Relaxed structures: TaNbO5

One point defect at a time was put into TaNbO5: Ta vacancy; Ta interstitial. The perfect cell has 28 atoms. Its lattice was held, and the atoms relaxed.

A neutral Ta interstitial in TaNbO5 (Pm), 28-atom cell, spin-polarized, relaxed in PBEsol (VASP):
29
Lattice="0 -7.71 0 1.9972 -3.855 6.5033 -7.6814 3.855 0.029" pbc="T T T"
O -4.789 -3.99 0.659
O -4.789 0.135 0.659
O -0.916 -3.852 1.027
O -0.916 -0.003 1.027
Ta -2.878 -3.893 1.292
Ta -2.878 0.038 1.292
O -6.622 1.927 1.291
Ta -6.659 -3.872 1.423
Ta -6.659 0.017 1.423
O -2.789 -5.782 1.516
O -3.029 -1.927 1.657
O -5.988 -1.927 1.886
O -3.715 -3.8 3.131
O -3.715 -0.055 3.131
O 0.887 -7.845 3.284
O 0.887 -3.72 3.284
Ta -4.394 -1.927 3.485
O -2.668 -1.927 4.624
O -2.725 -5.782 4.755
O -5.83 -1.927 4.773
Nb -2.919 -7.643 5.119
Nb -2.919 -3.922 5.119
Nb 1.033 -7.784 5.169
Nb 1.033 -3.781 5.169
O 0.844 -9.637 5.298
O -0.853 -7.55 5.785
O -4.771 -7.385 5.826
O -4.771 -4.18 5.826
O -0.853 -4.015 5.785
